Relaxed structures: GeSi3C3Sn

In GeSi3C3Sn, one C atom in 12 (next to 3 Si and 1 Sn) was replaced by B or N. All runs used one cell of 32 atoms, in which the atoms and the lattice relaxed.

GeSi3C3Sn (P3m1), relaxed in PBE (VASP):
{"group": "P3m1", "cell": {"a": 3.377, "c": 11.551}, "sites": [["C", "1b", "1/3", "2/3", 0.0041], ["C", "1b", "1/3", "2/3", 0.4842], ["C", "1c", "2/3", "1/3", 0.272], ["Ge", "1a", 0, 0, 0.7518], ["Si", "1a", 0, 0, 0.9589], ["Si", "1b", "1/3", "2/3", 0.6485], ["Si", "1c", "2/3", "1/3", 0.4337], ["Sn", "1b", "1/3", "2/3", 0.1988]]}

B substituting for C (next to 3 Si and 1 Sn) in GeSi3C3Sn (P3m1), 1 in 12, relaxed in PBE (VASP):
{"group": "P3m1", "cell": {"a": 6.765, "c": 11.612}, "sites": [["B", "1a", 0, 0, 0.0039], ["C", "1a", 0, 0, 0.4852], ["C", "1c", "2/3", "1/3", 0.271], ["C", "3d", 0.1667, 0.3333, 0.273], ["C", "3d", 0.5001, 0.0003, 0.4836], ["C", "3d", 0.5011, 0.0022, 0.004], ["Ge", "1b", "1/3", "2/3", 0.7509], ["Ge", "3d", 0.3366, 0.1683, 0.7525], ["Si", "1a", 0, 0, 0.649], ["Si", "1b", "1/3", "2/3", 0.9599], ["Si", "1c", "2/3", "1/3", 0.4319], ["Si", "3d", 0.1666, 0.3333, 0.433], ["Si", "3d", 0.3367, 0.1683, 0.9616], ["Si", "3d", 0.5005, 0.001, 0.6463], ["Sn", "1a", 0, 0, 0.1977], ["Sn", "3d", 0.0011, 0.5005, 0.1989]]}

N substituting for C (next to 3 Si and 1 Sn) in GeSi3C3Sn (P3m1), 1 in 12, relaxed in PBE (VASP):
{"group": "P3m1", "cell": {"a": 6.766, "c": 11.541}, "sites": [["C", "1a", 0, 0, 0.4852], ["C", "1c", "2/3", "1/3", 0.2714], ["C", "3d", 0.1669, 0.3338, 0.272], ["C", "3d", 0.5001, 0.0002, 0.4839], ["C", "3d", 0.5003, 0.0005, 0.004], ["Ge", "1b", "1/3", "2/3", 0.7502], ["Ge", "3d", 0.3347, 0.1674, 0.7527], ["N", "1a", 0, 0, 0.003], ["Si", "1a", 0, 0, 0.6502], ["Si", "1b", "1/3", "2/3", 0.9582], ["Si", "1c", "2/3", "1/3", 0.4334], ["Si", "3d", 0.1667, 0.3334, 0.434], ["Si", "3d", 0.3385, 0.1692, 0.9588], ["Si", "3d", 0.5009, 0.0018, 0.6483], ["Sn", "1a", 0, 0, 0.1995], ["Sn", "3d", 0.5, 0, 0.1986]]}
